Relaxed structures: Cd2ZnTe3

One point defect at a time was put into Cd2ZnTe3: Zn vacancy (site 2 of 2); Te vacancy (site 4 of 6). The perfect cell has 36 atoms. Its lattice was held, and the atoms relaxed.

Cd2ZnTe3 (P3m1), relaxed in PBE (VASP):
{"group": "P3m1", "cell": {"a": 4.564, "c": 22.616}, "sites": [["Cd", "1b", "1/3", "2/3", 0.3343], ["Cd", "1c", "2/3", "1/3", 0.1618], ["Cd", "1c", "2/3", "1/3", 0.5071], ["Cd", "1c", "2/3", "1/3", 0.8345], ["Te", "1b", "1/3", "2/3", 0.1153], ["Te", "1b", "1/3", "2/3", 0.4605], ["Te", "1b", "1/3", "2/3", 0.788], ["Te", "1c", "2/3", "1/3", 0.288], ["Te", "1c", "2/3", "1/3", 0.6337], ["Te", "1c", "2/3", "1/3", 0.961], ["Zn", "1b", "1/3", "2/3", 0.6693], ["Zn", "1b", "1/3", "2/3", 0.9966]]}

A neutral Zn vacancy (site 2 of 2) in Cd2ZnTe3 (P3m1), 36-atom cell, spin-polarized, relaxed in PBE (VASP):
{"group": "P31m", "cell": {"a": 7.904, "c": 22.616}, "sites": [["Cd", "1a", 0, 0, 0.6624], ["Cd", "2b", "1/3", "2/3", 0.6644], ["Cd", "3c", 0, 0.664, 0.4881], ["Cd", "3c", 0, 0.6661, 0.8383], ["Cd", "3c", 0, 0.682, 0.1688], ["Te", "1a", 0, 0, 0.2261], ["Te", "1a", 0, 0, 0.5362], ["Te", "1a", 0, 0, 0.8846], ["Te", "2b", "1/3", "2/3", 0.2113], ["Te", "2b", "1/3", "2/3", 0.5384], ["Te", "2b", "1/3", "2/3", 0.8857], ["Te", "3c", 0, 0.6562, 0.3635], ["Te", "3c", 0, 0.6676, 0.7115], ["Te", "3c", 0, 0.6686, 0.0408], ["Zn", "1a", 0, 0, 0.0039], ["Zn", "2b", "1/3", "2/3", 0.0056], ["Zn", "2b", "1/3", "2/3", 0.3312]]}

A neutral Te vacancy (site 4 of 6) in Cd2ZnTe3 (P3m1), 36-atom cell, relaxed in PBE (VASP):
35
Lattice="6.8454 3.9522 0 0 -7.9043 0 0 0 -22.616" pbc="T T T"
Te 4.585 -5.246 -19.953
Te 2.286 -1.324 -20.019
Te 6.833 -1.295 -20.019
Cd 2.275 -6.58 -18.978
Cd 0.031 -2.63 -18.872
Cd 4.574 -2.595 -18.872
Te 2.396 -6.511 -16.124
Te 0.167 -2.578 -16.004
Te 4.687 -2.502 -16.004
Cd 4.683 -5.19 -15.08
Cd 0.188 -5.22 -14.891
Cd 2.409 -1.163 -14.891
Te 4.737 -5.159 -12.229
Te 0.434 -5.271 -12.018
Te 2.488 -0.925 -12.018
Cd 0.246 -2.54 -11.371
Cd 4.759 -2.453 -11.371
Cd 2.782 -6.287 -10.338
Te 4.445 -2.698 -8.426
Te 6.723 1.262 -8.426
Zn 4.077 -5.54 -8.103
Zn 2.16 -2.099 -7.281
Zn 6.098 -1.016 -7.281
Te 4.372 -5.369 -5.154
Te 2.098 -1.412 -4.76
Te 6.662 -1.413 -4.76
Cd 2.257 -6.59 -3.785
Cd 4.375 -2.851 -3.792
Cd 6.555 1.278 -3.792
Te 2.217 -6.614 -0.913
Te 4.485 -2.696 -0.921
Te 6.744 1.296 -0.921
Zn 2.214 -1.36 -0.097
Zn 6.766 -1.339 -0.097
Zn 4.504 -5.293 -0.022
